Monoclinic Ti4S6TeSe from first principles

Ti4S6TeSe was built from Sn2S3Se (Pm; itself made from SnS2 by substitution) by replacing 50% of the Se by Te in an ordered pattern, then replacing Sn by Ti.

How was it computed?
The geometry is from PBE+D3(BJ) (420 eV cutoff) under symmetry constraints. Single-point runs followed with r2SCAN+rVV10.

Computing times, on virtual CPUs of a shared Intel Xeon (Granite Rapids) server
Method | k-points | One run
PBE+D3(BJ) | 5×9×3 | 2.6 min on 1 CPU
r2SCAN+rVV10 | 5×9×3 | 2.6 min on 1 CPU
One run is the wall time to compute the 12-atom cell from scratch, at fixed geometry with those k-points, plus any analysis of its bands, orbitals and charges, which differs between methods.

The density of states is a broadened average over interpolated bands, and can be 20% or more from the value at the Fermi level itself. The formation energy's elemental references include the S8 molecule.

Where are the atoms?
Monoclinic, Pm (No. 6), with a = 5.924 Å, b = 3.376 Å, c = 12.020 Å, β = 91.9°
S 1a (0.670, 0, 0.2457), 1b (0.811, 1/2, 0.7728), 1a (0.996, 0, 0.0114), 1a (0.021, 0, 0.4800), 1b (0.174, 1/2, 0.2444), 1b (0.489, 1/2, 0.0052)
Te 1a (0.310, 0, 0.7333)
Se 1b (0.527, 1/2, 0.4962)
Ti 1b (0.852, 1/2, 0.3603), 1a (0.663, 0, 0.8937), 1a (0.344, 0, 0.3605), 1b (0.143, 1/2, 0.8965)

What does the calculation predict?
Method | Formation energy (eV/atom) | Volume per atom (Å³) | Density of states within 0.4 eV of E_F (states/eV per atom)
PBE+D3(BJ) | −1.296 | 20.02 | 0.30
r2SCAN+rVV10 | n/a | n/a | 0.24

It has no band gap in PBE+D3(BJ), and the states at the Fermi level are mainly Ti d.